Crystal record: Hf7TiMo6 (Pm)

Hf7TiMo6 was built from Ti4Mo3 (R-3m) by replacing 87.5% of the Ti by Hf in an ordered pattern.

Method
We optimised the atoms and lattice with plane-wave r2SCAN, keeping the symmetry. We then ran the hybrid HSE06 on the result. For comparison we relaxed it with PBEsol.

Computing times, on virtual CPUs of a shared Intel Xeon server
Method | k-points | One run
r2SCAN | 7×5×5 | 3.5 min on 4 CPUs
PBEsol | 7×5×5 | 3.8 min on 2 CPUs
HSE06 | 7×5×5 | 3.8 min on 16 CPUs
HISS | 7×5×5 | 4.5 min on 16 CPUs
One run is the wall time to compute the 14-atom cell from scratch, at fixed geometry with those k-points, plus any analysis of its bands, orbitals and charges, which differs between methods.

HSE06 tends to make a metal's bands too wide and its moments too large, so a GGA is often nearer to measurement. The density of states is a broadened average over interpolated bands, and can be 20% or more from the value at the Fermi level itself.

Structure
The crystal is monoclinic (Pm). Its primitive cell in extended XYZ format, in Å:
14
Lattice="2.2968 3.9782 0 -2.2984 1.327 7.0819 6.8965 -3.9817 0.0004" pbc="T T T"
Hf 0.016 -0.009 6.187
Hf 4.58 0.008 6.177
Hf 4.598 -2.654 0.952
Hf 6.987 -1.382 2.108
Hf 2.209 -1.275 2.068
Hf -0.013 2.66 4.993
Hf 2.309 -1.333 4.95
Ti 2.302 1.323 0.822
Mo 0.042 -0.024 0.021
Mo 4.549 0.026 0.121
Mo -0.002 0.001 3.146
Mo 4.604 -0.006 3.11
Mo 4.598 -2.654 3.92
Mo 2.297 1.326 3.919

Stability
At 0 K, the machine-learned potential PET-MAD-S 1.6 finds no imaginary vibration in a supercell of 28 atoms. In r2SCAN it is unstable against its elements.

Properties
Formation energy (eV/atom): r2SCAN gives 0.093, PBEsol gives 0.078
Volume per atom (Å³): r2SCAN gives 18.50, PBEsol gives 17.88
Density of states within 0.4 eV of E_F (states/eV per atom): r2SCAN gives 1.11, HSE06 gives 0.84, PBEsol gives 1.25

It has no band gap in r2SCAN, and the states at the Fermi level are mainly Hf d and Mo d. It has none in HSE06 or HISS either.